Crystal record: Li3CuF6 (R3)

Li3CuF6 was built from Li3AgF6 (R3) by replacing Ag by Cu.

We optimised the atoms and lattice with plane-wave r2SCAN in VASP, keeping the symmetry. We then ran the hybrid HSE06 (VASP) on the result. For comparison we relaxed it with PBEsol (VASP).

Computing times, on virtual CPUs of a shared Intel Xeon server
Method | k-points | One run
r2SCAN (VASP) | 8×8×8 | not given
PBEsol (VASP) | 8×8×8 | not given
MVS (VASP) | 8×8×8 | not given
HSE06 (VASP) | 5×5×5 | not given
PBEsol+DMFT (w2dynamics) | 8×8×8 | 9.1 min on 8 CPUs
One run is the wall time to compute the 10-atom cell from scratch, at fixed geometry with those k-points, plus any analysis of its bands, orbitals and charges, which differs between methods. DMFT's k-points and times are for primitive cells, which can have fewer atoms, and one run covers its bands and all the iterations of its loop.

Bulk Li3CuF6 was computed with parallel spins. At its relaxed geometry under PBEsol, one antiparallel start ends within 15 meV per magnetic atom, so the true order is left open.

The crystal is trigonal (R3). Its primitive cell in extended XYZ format, in Å:
10
Lattice="2.4632 1.4221 4.4886 -2.4632 1.4221 4.4886 0 -2.8443 4.4886" pbc="T T T"
Li 0 0 13.451
Li 0 0 10.735
Li 0 0 6.867
F -1.491 -0.017 5.324
F 0.73 1.3 5.324
F 0.76 -1.282 5.324
F -0.902 -1.518 7.63
F -0.864 1.54 7.63
F 1.766 -0.022 7.63
Cu 0 0 4.144

Property | Method and value
Band gap (eV) | r2SCAN gives 2.03, HSE06 gives 4.00, PBEsol gives 1.09
Formation energy (eV/atom) | r2SCAN gives −2.629, PBEsol gives −2.351
Spin moment per atom (μB) | r2SCAN gives 0.20, HSE06 gives 0.20, PBEsol gives 0.20
Volume per atom (Å³) | r2SCAN gives 9.43, PBEsol gives 9.62

In r2SCAN the valence edge is mainly F p and Cu d; the conduction edge is mainly Cu d and F p. The Bethe-Salpeter method HSE06+BSE in the program VASP has no result, as its attraction between an electron and a hole came out nearly as large as the gap, or larger. Dynamical mean-field theory (PBEsol+DMFT in w2dynamics; U = 9.4 eV and J = 0.98 eV on Cu d; a static U of 12 eV on F p) describes the paramagnet at 600 K. Such results depend on U and J. The paramagnet is an insulator, but the Monte Carlo doesn't settle the size of its gap. It has unscreened d moments of up to 1.8 μB.

At 0 K, the machine-learned potential SevenNet-0 finds no imaginary vibration in a supercell of 80 atoms.